Relaxed structures: Nb2CN

Films of Nb2CN with (001) faces were cut to different thicknesses. Each has the bulk's composition, and bare surfaces. Indices refer to the conventional cell of the ordered crystal (Pmmn). On the cubic axes of the simpler crystal in which C and N aren't told apart, (001) is of the type {110}. The in-plane lattice was held at the bulk's, and all atoms relaxed.

The (001) surface of Nb2CN (Pmmn), 6.3 Å film, relaxed in PBEsol (VASP):
8
Lattice="3.1261 0 0 0 4.3971 0 0 0 17.7001" pbc="T T F"
N 1.563 2.199 6.553
Nb 1.563 0 6.665
C 0 0 8.021
Nb 0 2.199 8.079
Nb 1.563 0 9.621
C 1.563 2.199 9.68
Nb 0 2.199 11.035
N 0 0 11.148

The (001) surface of Nb2CN (Pmmn), 12.5 Å film, relaxed in PBEsol (VASP):
16
Lattice="3.1261 0 0 0 4.3971 0 0 0 23.9749" pbc="T T F"
N 1.563 2.199 6.546
Nb 1.563 0 6.695
C 0 0 8.043
Nb 0 2.199 8.06
Nb 1.563 0 9.592
C 1.563 2.199 9.664
N 0 0 11.162
Nb 0 2.199 11.185
Nb 1.563 0 12.79
N 1.563 2.199 12.813
C 0 0 14.311
Nb 0 2.199 14.383
Nb 1.563 0 15.915
C 1.563 2.199 15.932
Nb 0 2.199 17.28
N 0 0 17.429

The (001) surface of Nb2CN (Pmmn), 18.8 Å film, relaxed in PBEsol (VASP):
24
Lattice="3.1261 0 0 0 4.3971 0 0 0 30.2498" pbc="T T F"
N 1.563 2.199 6.548
Nb 1.563 0 6.7
C 0 0 8.046
Nb 0 2.199 8.068
Nb 1.563 0 9.593
C 1.563 2.199 9.67
N 0 0 11.181
Nb 0 2.199 11.182
Nb 1.563 0 12.831
N 1.563 2.199 12.789
C 0 0 14.338
Nb 0 2.199 14.393
Nb 1.563 0 15.856
C 1.563 2.199 15.912
Nb 0 2.199 17.418
N 0 0 17.461
Nb 1.563 0 19.068
N 1.563 2.199 19.069
C 0 0 20.58
Nb 0 2.199 20.657
Nb 1.563 0 22.182
C 1.563 2.199 22.204
Nb 0 2.199 23.55
N 0 0 23.701
